Relaxed structures: Ti2S3Se

One point defect at a time was put into Ti2S3Se: S vacancy (site 1 of 3); S vacancy (site 3 of 3); Se vacancy. The perfect cell has 24 atoms. Its lattice was held, and the atoms relaxed.

Ti2S3Se (P3m1), relaxed in r2SCAN+D3(BJ):
{"group": "P3m1", "cell": {"a": 3.434, "c": 11.603}, "sites": [["S", "1b", "1/3", "2/3", 0.1273], ["S", "1b", "1/3", "2/3", 0.6162], ["S", "1c", "2/3", "1/3", 0.3759], ["Se", "1c", "2/3", "1/3", 0.8732], ["Ti", "1a", 0, 0, 0.0113], ["Ti", "1a", 0, 0, 0.4961]]}

Ti2S3Se (P3m1), relaxed in PBE+D3(BJ):
{"group": "P3m1", "cell": {"a": 3.386, "c": 11.281}, "sites": [["S", "1a", 0, 0, 0.3776], ["S", "1a", 0, 0, 0.8671], ["S", "1c", "2/3", "1/3", 0.6292], ["Se", "1c", "2/3", "1/3", 0.1339], ["Ti", "1b", "1/3", "2/3", 0.5034], ["Ti", "1b", "1/3", "2/3", 0.9888]]}

A neutral S vacancy (site 1 of 3) in Ti2S3Se (P3m1), 24-atom cell, relaxed in r2SCAN+D3(BJ):
{"group": "P3m1", "cell": {"a": 6.867, "c": 11.603}, "sites": [["S", "1a", 0, 0, 0.1277], ["S", "1b", "1/3", "2/3", 0.3604], ["S", "3d", 0.0057, 0.5028, 0.6176], ["S", "3d", 0.325, 0.1625, 0.3852], ["S", "3d", 0.5008, 0.0017, 0.1268], ["Se", "1b", "1/3", "2/3", 0.8735], ["Se", "3d", 0.3315, 0.1658, 0.8721], ["Ti", "1c", "2/3", "1/3", 0.0084], ["Ti", "1c", "2/3", "1/3", 0.503], ["Ti", "3d", 0.1667, 0.3335, 0.0112], ["Ti", "3d", 0.1827, 0.3653, 0.4884]]}

A neutral S vacancy (site 1 of 3) in Ti2S3Se (P3m1), 24-atom cell, relaxed in PBE+D3(BJ):
{"group": "P3m1", "cell": {"a": 6.773, "c": 11.281}, "sites": [["S", "1a", 0, 0, 0.1339], ["S", "1b", "1/3", "2/3", 0.3601], ["S", "3d", 0.0048, 0.5024, 0.6232], ["S", "3d", 0.3263, 0.1631, 0.3775], ["S", "3d", 0.501, 0.002, 0.1329], ["Se", "1b", "1/3", "2/3", 0.8676], ["Se", "3d", 0.3308, 0.1654, 0.8659], ["Ti", "1c", "2/3", "1/3", 0.0084], ["Ti", "1c", "2/3", "1/3", 0.5006], ["Ti", "3d", 0.1668, 0.3336, 0.0122], ["Ti", "3d", 0.1793, 0.3587, 0.4905]]}

A neutral S vacancy (site 3 of 3) in Ti2S3Se (P3m1), 24-atom cell, relaxed in r2SCAN+D3(BJ):
{"group": "P3m1", "cell": {"a": 6.867, "c": 11.603}, "sites": [["S", "1c", "2/3", "1/3", 0.1266], ["S", "1c", "2/3", "1/3", 0.6325], ["S", "3d", 0.1624, 0.3247, 0.6074], ["S", "3d", 0.166, 0.3321, 0.128], ["S", "3d", 0.5027, 0.0054, 0.3751], ["Se", "1a", 0, 0, 0.8724], ["Se", "3d", 0.0018, 0.5009, 0.8733], ["Ti", "1b", "1/3", "2/3", 0.0129], ["Ti", "1b", "1/3", "2/3", 0.4898], ["Ti", "3d", 0.3334, 0.1667, 0.0105], ["Ti", "3d", 0.3655, 0.1827, 0.504]]}

A neutral S vacancy (site 3 of 3) in Ti2S3Se (P3m1), 24-atom cell, relaxed in PBE+D3(BJ):
{"group": "P3m1", "cell": {"a": 6.773, "c": 11.281}, "sites": [["S", "1c", "2/3", "1/3", 0.132], ["S", "1c", "2/3", "1/3", 0.6329], ["S", "3d", 0.1629, 0.3257, 0.6156], ["S", "3d", 0.166, 0.3319, 0.1333], ["S", "3d", 0.5022, 0.0043, 0.3699], ["Se", "1a", 0, 0, 0.8655], ["Se", "3d", 0.0018, 0.5009, 0.8664], ["Ti", "1b", "1/3", "2/3", 0.0131], ["Ti", "1b", "1/3", "2/3", 0.4929], ["Ti", "3d", 0.3333, 0.1667, 0.0104], ["Ti", "3d", 0.3585, 0.1793, 0.502]]}

A neutral Se vacancy in Ti2S3Se (P3m1), 24-atom cell, relaxed in r2SCAN+D3(BJ):
{"group": "P3m1", "cell": {"a": 6.867, "c": 11.603}, "sites": [["S", "1a", 0, 0, 0.3764], ["S", "1c", "2/3", "1/3", 0.1374], ["S", "1c", "2/3", "1/3", 0.6168], ["S", "3d", 0.0009, 0.5005, 0.3769], ["S", "3d", 0.164, 0.3279, 0.1205], ["S", "3d", 0.1662, 0.3325, 0.6178], ["Se", "3d", 0.5027, 0.0055, 0.8719], ["Ti", "1b", "1/3", "2/3", 0.0048], ["Ti", "1b", "1/3", "2/3", 0.498], ["Ti", "3d", 0.3331, 0.1666, 0.4968], ["Ti", "3d", 0.3553, 0.1776, 0.0163]]}

A neutral Se vacancy in Ti2S3Se (P3m1), 24-atom cell, relaxed in PBE+D3(BJ):
{"group": "P3m1", "cell": {"a": 6.773, "c": 11.281}, "sites": [["S", "1a", 0, 0, 0.3707], ["S", "1c", "2/3", "1/3", 0.1398], ["S", "1c", "2/3", "1/3", 0.6224], ["S", "3d", 0.0009, 0.5005, 0.3712], ["S", "3d", 0.1643, 0.3285, 0.1276], ["S", "3d", 0.1662, 0.3324, 0.6233], ["Se", "3d", 0.5024, 0.0048, 0.8654], ["Ti", "1b", "1/3", "2/3", 0.0064], ["Ti", "1b", "1/3", "2/3", 0.498], ["Ti", "3d", 0.333, 0.1665, 0.4967], ["Ti", "3d", 0.3505, 0.1752, 0.0147]]}
